Relaxed structures: Ga3AlAsSb3

Biaxial strain was applied to Ga3AlAsSb3 in the (0001) plane. Positive strain is tensile. Indices refer to the conventional cell of the ordered crystal (R3m). The atoms and the rest of the lattice relaxed, so that the only stress is the imposed one.

Ga3AlAsSb3 (R3m), -1.5% biaxial strain in the (0001) plane, relaxed in PBEsol (VASP):
{"group": "R3m", "cell": {"a": 4.187, "c": 41.896}, "sites": [["Al", "3a", 0, 0, 0.0036], ["As", "3a", 0, 0, 0.6877], ["Ga", "3a", 0, 0, 0.2505], ["Ga", "3a", 0, 0, 0.4986], ["Ga", "3a", 0, 0, 0.7464], ["Sb", "3a", 0, 0, 0.1877], ["Sb", "3a", 0, 0, 0.4357], ["Sb", "3a", 0, 0, 0.9398]]}

Ga3AlAsSb3 (R3m), +1.5% biaxial strain in the (0001) plane, relaxed in PBEsol (VASP):
{"group": "R3m", "cell": {"a": 4.315, "c": 41.272}, "sites": [["Al", "3a", 0, 0, 0.004], ["As", "3a", 0, 0, 0.6871], ["Ga", "3a", 0, 0, 0.2511], ["Ga", "3a", 0, 0, 0.4992], ["Ga", "3a", 0, 0, 0.747], ["Sb", "3a", 0, 0, 0.1871], ["Sb", "3a", 0, 0, 0.4352], ["Sb", "3a", 0, 0, 0.9392]]}

Ga3AlAsSb3 (R3m), +3% biaxial strain in the (0001) plane, relaxed in PBEsol (VASP):
{"group": "R3m", "cell": {"a": 4.379, "c": 40.985}, "sites": [["Al", "3a", 0, 0, 0.9958], ["As", "3a", 0, 0, 0.3131], ["Ga", "3a", 0, 0, 0.2528], ["Ga", "3a", 0, 0, 0.5005], ["Ga", "3a", 0, 0, 0.7486], ["Sb", "3a", 0, 0, 0.061], ["Sb", "3a", 0, 0, 0.5651], ["Sb", "3a", 0, 0, 0.8131]]}

Ga3AlAsSb3 (R3m), +3% biaxial strain in the (0001) plane, other dimensions held, relaxed in PBEsol (VASP):
{"group": "R3m", "cell": {"a": 4.379, "c": 41.581}, "sites": [["Al", "3a", 0, 0, 0.996], ["As", "3a", 0, 0, 0.3128], ["Ga", "3a", 0, 0, 0.2529], ["Ga", "3a", 0, 0, 0.5007], ["Ga", "3a", 0, 0, 0.7488], ["Sb", "3a", 0, 0, 0.0609], ["Sb", "3a", 0, 0, 0.5649], ["Sb", "3a", 0, 0, 0.813]]}
